Relaxed structures: AlGeTaO6

In AlGeTaO6, every Ge atom was replaced by Si, Ti or Hf. Each began in the structure of AlGeTaO6, and the atoms and the lattice relaxed within its symmetry.

AlSiTaO6 (P42nm), relaxed in PBEsol (Quantum ESPRESSO):
{"group": "P4_2nm", "cell": {"a": 4.454, "c": 8.59}, "sites": [["Al", "2a", 0, 0, 0.9989], ["O", "4c", 0.1844, 0.1844, 0.1719], ["O", "4c", 0.1934, 0.1934, 0.4828], ["O", "4c", 0.211, 0.211, 0.8323], ["Si", "2a", 0, 0, 0.3294], ["Ta", "2a", 0, 0, 0.666]]}

AlTiTaO6 (P42nm), relaxed in r2SCAN (VASP):
{"group": "P4_2nm", "cell": {"a": 4.578, "c": 8.88}, "sites": [["Al", "2a", 0, 0, 0.997], ["O", "4c", 0.1915, 0.1915, 0.1591], ["O", "4c", 0.1953, 0.1953, 0.8352], ["O", "4c", 0.2013, 0.2013, 0.4958], ["Ta", "2a", 0, 0, 0.6631], ["Ti", "2a", 0, 0, 0.3281]]}

AlTiTaO6 (P42nm), relaxed in PBEsol (Quantum ESPRESSO):
{"group": "P4_2nm", "cell": {"a": 4.578, "c": 8.854}, "sites": [["Al", "2a", 0, 0, 0.9971], ["O", "4c", 0.1919, 0.1919, 0.1598], ["O", "4c", 0.1962, 0.1962, 0.8347], ["O", "4c", 0.2006, 0.2006, 0.4954], ["Ta", "2a", 0, 0, 0.6633], ["Ti", "2a", 0, 0, 0.3282]]}

AlHfTaO6 (P42nm), relaxed in PBEsol (Quantum ESPRESSO):
{"group": "P4_2nm", "cell": {"a": 4.659, "c": 9.127}, "sites": [["Al", "2a", 0, 0, 0.9958], ["Hf", "2a", 0, 0, 0.3268], ["O", "4c", 0.1868, 0.1868, 0.835], ["O", "4c", 0.197, 0.197, 0.1524], ["O", "4c", 0.2038, 0.2038, 0.5043], ["Ta", "2a", 0, 0, 0.6621]]}

AlHfTaO6 (P42nm), held on the lattice of AlGeTaO6, relaxed in r2SCAN (VASP):
{"group": "P4_2nm", "cell": {"a": 4.521, "c": 8.792}, "sites": [["Al", "2a", 0, 0, 0.9962], ["Hf", "2a", 0, 0, 0.3271], ["O", "4c", 0.1885, 0.1885, 0.8382], ["O", "4c", 0.1969, 0.1969, 0.15], ["O", "4c", 0.2092, 0.2092, 0.5027], ["Ta", "2a", 0, 0, 0.6631]]}

AlHfTaO6 (P42nm), held on the lattice of AlGeTaO6, relaxed in PBEsol (Quantum ESPRESSO):
{"group": "P4_2nm", "cell": {"a": 4.529, "c": 8.797}, "sites": [["Al", "2a", 0, 0, 0.9961], ["Hf", "2a", 0, 0, 0.3269], ["O", "4c", 0.1884, 0.1884, 0.8379], ["O", "4c", 0.1976, 0.1976, 0.1498], ["O", "4c", 0.2088, 0.2088, 0.5033], ["Ta", "2a", 0, 0, 0.6632]]}
